Crystal record: NdFe5P3 (Cmcm)

The starting structure is that of SrNi5As3 (Cmcm), with Sr replaced by Nd, Ni replaced by Fe, and As replaced by P.

Method
VASP relaxed the atoms and the lattice in PBE, with PBE PAW potentials (P, Fe_pv, Nd_3), a 520 eV cutoff, Gaussian smearing of 0.1 eV and 8×8×3 k-points along the computed cell's own vectors. The spins are collinear and spin–orbit coupling is left out, so no moment has an orbital part. An atom's moment is the part within a sphere round it, so the atoms' moments needn't add up to the cell's. In a test, such moments on V to Ni lay typically 0.2 to 0.4 μB from measured ordered moments. In a test, a search of spin orders like the one below ended with antiparallel spins for three in four known antiferromagnets, and with parallel ones for seven in eight ferromagnets.

Computing times, on virtual CPUs of a shared server
Method | k-points | Work | Runs | Total CPU time
PBE (VASP) | 8×8×3 | 1 cell of 18 atoms, relaxed | 4 | 5.4 h
A total includes any relaxation, mostly from another method's geometry, and further runs for band edges, spin states, other properties or references, whose cells and meshes can differ.

The 4f electrons of Nd are frozen in the core, as in Nd³⁺, so no computed moment includes theirs. By Hund's rules the free ion has 3.27 μB, from spin and orbit together, and a crystal's field can lower that. The PBE formation energy is against the pure elements, each relaxed by the same method, and has no fitted corrections. In a test on known compounds, such values lay typically 0.05 eV per atom from measured enthalpies, and over 0.18 in one case of ten. It doesn't show whether the crystal is stable against other compounds.

Structure
The crystal is orthorhombic, Cmcm (No. 63), with a = 3.739 Å, b = 11.902 Å, c = 10.838 Å. These and the sites are of the conventional cell, and the computed one has 18 atoms.

Element | Site | Position | Spin moment in PBE, without the 4f electrons of Nd (μB)
P | 8f | 0, 0.3692, 0.0417 | −0.02
P | 4c | 0, 0.1053, 1/4 | 0.00
Fe | 8f | 0, 0.1893, 0.0623 | 0.17
Fe | 4a | 0, 0, 0 | 2.28
Fe | 8f | 0, 0.5401, 0.1392 | 1.45
Nd | 4c | 0, 0.1761, 3/4 | −0.06

Results
Property | Method and value
Net spin moment of the 18-atom cell, without the 4f electrons of Nd | PBE gives 10.68 μB
Formation energy | PBE gives −0.686 eV/atom
Volume | PBE gives 13.40 Å³ per atom

In PBE the state given has parallel spins, and no gap or one of under 0.1 eV. Its spins started with sizes of 3 μB on Fe. The crystal was first relaxed from a start with parallel spins, and two other patterns of signs were then tried at that geometry. The first state is the one given. The nearest other had antiparallel spins that cancel, and lay 44 meV per atom of Fe above it. An order that wasn't tried may lie lower. The relaxation kept the symmetry of the atoms and their starting spins. Any distortions of under 0.02 Å were then averaged out.